Relaxed structures: Hf3V2Se9Te

In Hf3V2Se9Te, every V atom was replaced by Nb, Mo, Ta or W. Each began in the structure of Hf3V2Se9Te, and the atoms and the lattice relaxed within its symmetry.

Hf3Nb2Se9Te (P3m1), relaxed in rVV10:
{"group": "P3m1", "cell": {"a": 3.716, "c": 31.436}, "sites": [["Hf", "1a", 0, 0, 0.0025], ["Hf", "1a", 0, 0, 0.2017], ["Hf", "1a", 0, 0, 0.8034], ["Nb", "1a", 0, 0, 0.3982], ["Nb", "1a", 0, 0, 0.5909], ["Se", "1b", "1/3", "2/3", 0.0541], ["Se", "1b", "1/3", "2/3", 0.2533], ["Se", "1b", "1/3", "2/3", 0.4491], ["Se", "1b", "1/3", "2/3", 0.8548], ["Se", "1c", "2/3", "1/3", 0.1501], ["Se", "1c", "2/3", "1/3", 0.3475], ["Se", "1c", "2/3", "1/3", 0.5412], ["Se", "1c", "2/3", "1/3", 0.7515], ["Se", "1c", "2/3", "1/3", 0.9509], ["Te", "1b", "1/3", "2/3", 0.6509]]}

Hf3Mo2Se9Te (P3m1), unstable to distortion according to a learned potential, relaxed in rVV10:
{"group": "P3m1", "cell": {"a": 3.677, "c": 31.2}, "sites": [["Hf", "1a", 0, 0, 0.0027], ["Hf", "1a", 0, 0, 0.2043], ["Hf", "1a", 0, 0, 0.8012], ["Mo", "1a", 0, 0, 0.4], ["Mo", "1a", 0, 0, 0.5882], ["Se", "1b", "1/3", "2/3", 0.0552], ["Se", "1b", "1/3", "2/3", 0.257], ["Se", "1b", "1/3", "2/3", 0.4498], ["Se", "1b", "1/3", "2/3", 0.8535], ["Se", "1c", "2/3", "1/3", 0.1519], ["Se", "1c", "2/3", "1/3", 0.3504], ["Se", "1c", "2/3", "1/3", 0.5397], ["Se", "1c", "2/3", "1/3", 0.7483], ["Se", "1c", "2/3", "1/3", 0.9502], ["Te", "1b", "1/3", "2/3", 0.6473]]}

Hf3Ta2Se9Te (P3m1), relaxed in rVV10:
{"group": "P3m1", "cell": {"a": 3.715, "c": 31.46}, "sites": [["Hf", "1a", 0, 0, 0.0023], ["Hf", "1a", 0, 0, 0.2013], ["Hf", "1a", 0, 0, 0.8033], ["Se", "1b", "1/3", "2/3", 0.0538], ["Se", "1b", "1/3", "2/3", 0.253], ["Se", "1b", "1/3", "2/3", 0.4485], ["Se", "1b", "1/3", "2/3", 0.8547], ["Se", "1c", "2/3", "1/3", 0.1499], ["Se", "1c", "2/3", "1/3", 0.3478], ["Se", "1c", "2/3", "1/3", 0.5422], ["Se", "1c", "2/3", "1/3", 0.7515], ["Se", "1c", "2/3", "1/3", 0.9507], ["Ta", "1a", 0, 0, 0.3981], ["Ta", "1a", 0, 0, 0.5916], ["Te", "1b", "1/3", "2/3", 0.6511]]}

Hf3W2Se9Te (P3m1), unstable to distortion according to a learned potential, relaxed in rVV10:
{"group": "P3m1", "cell": {"a": 3.679, "c": 31.258}, "sites": [["Hf", "1a", 0, 0, 0.0025], ["Hf", "1a", 0, 0, 0.2037], ["Hf", "1a", 0, 0, 0.8015], ["Se", "1b", "1/3", "2/3", 0.0549], ["Se", "1b", "1/3", "2/3", 0.2563], ["Se", "1b", "1/3", "2/3", 0.4491], ["Se", "1b", "1/3", "2/3", 0.8536], ["Se", "1c", "2/3", "1/3", 0.1514], ["Se", "1c", "2/3", "1/3", 0.3503], ["Se", "1c", "2/3", "1/3", 0.541], ["Se", "1c", "2/3", "1/3", 0.7487], ["Se", "1c", "2/3", "1/3", 0.9501], ["Te", "1b", "1/3", "2/3", 0.648], ["W", "1a", 0, 0, 0.3996], ["W", "1a", 0, 0, 0.5894]]}

Hf3Nb2Se9Te (P3m1), held on the lattice of Hf3V2Se9Te, relaxed in r2SCAN+rVV10:
{"group": "P3m1", "cell": {"a": 3.668, "c": 30.873}, "sites": [["Hf", "1a", 0, 0, 0.0025], ["Hf", "1a", 0, 0, 0.2017], ["Hf", "1a", 0, 0, 0.8033], ["Nb", "1a", 0, 0, 0.3982], ["Nb", "1a", 0, 0, 0.5909], ["Se", "1b", "1/3", "2/3", 0.054], ["Se", "1b", "1/3", "2/3", 0.2532], ["Se", "1b", "1/3", "2/3", 0.449], ["Se", "1b", "1/3", "2/3", 0.8547], ["Se", "1c", "2/3", "1/3", 0.1502], ["Se", "1c", "2/3", "1/3", 0.3476], ["Se", "1c", "2/3", "1/3", 0.5413], ["Se", "1c", "2/3", "1/3", 0.7516], ["Se", "1c", "2/3", "1/3", 0.951], ["Te", "1b", "1/3", "2/3", 0.6509]]}

Hf3Nb2Se9Te (P3m1), held on the lattice of Hf3V2Se9Te, relaxed in rVV10:
{"group": "P3m1", "cell": {"a": 3.708, "c": 30.824}, "sites": [["Hf", "1a", 0, 0, 0.0025], ["Hf", "1a", 0, 0, 0.2016], ["Hf", "1a", 0, 0, 0.8034], ["Nb", "1a", 0, 0, 0.3981], ["Nb", "1a", 0, 0, 0.591], ["Se", "1b", "1/3", "2/3", 0.055], ["Se", "1b", "1/3", "2/3", 0.2542], ["Se", "1b", "1/3", "2/3", 0.4499], ["Se", "1b", "1/3", "2/3", 0.8558], ["Se", "1c", "2/3", "1/3", 0.1491], ["Se", "1c", "2/3", "1/3", 0.3464], ["Se", "1c", "2/3", "1/3", 0.5405], ["Se", "1c", "2/3", "1/3", 0.7505], ["Se", "1c", "2/3", "1/3", 0.95], ["Te", "1b", "1/3", "2/3", 0.6521]]}
